Relaxed structures: TiTaO4

Biaxial strain was applied to TiTaO4 in the (001) plane. Positive strain is tensile. The atoms and the rest of the lattice relaxed, so that the only stress is the imposed one.

TiTaO4 (I-4m2), -0.8% biaxial strain in the (001) plane, spin-polarized, relaxed in r2SCAN (VASP):
{"group": "I-4m2", "cell": {"a": 3.879, "c": 9.963}, "sites": [["O", "4e", 0, 0, 0.2], ["O", "4f", 0, 0.5, 0.5402], ["Ta", "2a", 0, 0, 0], ["Ti", "2d", 0, 0.5, 0.75]]}

TiTaO4 (I-4m2), -0.8% biaxial strain in the (001) plane, spin-polarized, relaxed in PBEsol (VASP):
{"group": "I-4m2", "cell": {"a": 3.882, "c": 9.748}, "sites": [["O", "4e", 0, 0, 0.2057], ["O", "4f", 0, 0.5, 0.5385], ["Ta", "2a", 0, 0, 0], ["Ti", "2d", 0, 0.5, 0.75]]}

TiTaO4 (I-4m2), +0.8% biaxial strain in the (001) plane, spin-polarized, relaxed in r2SCAN (VASP):
{"group": "I-4m2", "cell": {"a": 3.942, "c": 9.746}, "sites": [["O", "4e", 0, 0, 0.203], ["O", "4f", 0, 0.5, 0.5378], ["Ta", "2a", 0, 0, 0], ["Ti", "2d", 0, 0.5, 0.75]]}

TiTaO4 (I-4m2), +0.8% biaxial strain in the (001) plane, spin-polarized, relaxed in PBEsol (VASP):
{"group": "I-4m2", "cell": {"a": 3.944, "c": 9.438}, "sites": [["O", "4e", 0, 0, 0.2117], ["O", "4f", 0, 0.5, 0.5337], ["Ta", "2a", 0, 0, 0], ["Ti", "2d", 0, 0.5, 0.75]]}

TiTaO4 (I-4m2), +1.6% biaxial strain in the (001) plane, spin-polarized, relaxed in r2SCAN (VASP):
{"group": "I-4m2", "cell": {"a": 3.973, "c": 9.648}, "sites": [["O", "4e", 0, 0, 0.2045], ["O", "4f", 0, 0.5, 0.5367], ["Ta", "2a", 0, 0, 0], ["Ti", "2d", 0, 0.5, 0.75]]}

TiTaO4 (I-4m2), +1.6% biaxial strain in the (001) plane, spin-polarized, relaxed in PBEsol (VASP):
{"group": "I-4m2", "cell": {"a": 3.976, "c": 9.313}, "sites": [["O", "4e", 0, 0, 0.2142], ["O", "4f", 0, 0.5, 0.5316], ["Ta", "2a", 0, 0, 0], ["Ti", "2d", 0, 0.5, 0.75]]}

TiTaO4 (I-4m2), +1.6% biaxial strain in the (001) plane, other dimensions held, spin-polarized, relaxed in r2SCAN (VASP):
{"group": "I-4m2", "cell": {"a": 3.973, "c": 9.852}, "sites": [["O", "4e", 0, 0, 0.2009], ["O", "4f", 0, 0.5, 0.5385], ["Ta", "2a", 0, 0, 0], ["Ti", "2d", 0, 0.5, 0.75]]}

TiTaO4 (I-4m2), +1.6% biaxial strain in the (001) plane, other dimensions held, spin-polarized, relaxed in PBEsol (VASP):
{"group": "I-4m2", "cell": {"a": 3.976, "c": 9.585}, "sites": [["O", "4e", 0, 0, 0.2083], ["O", "4f", 0, 0.5, 0.5355], ["Ta", "2a", 0, 0, 0], ["Ti", "2d", 0, 0.5, 0.75]]}
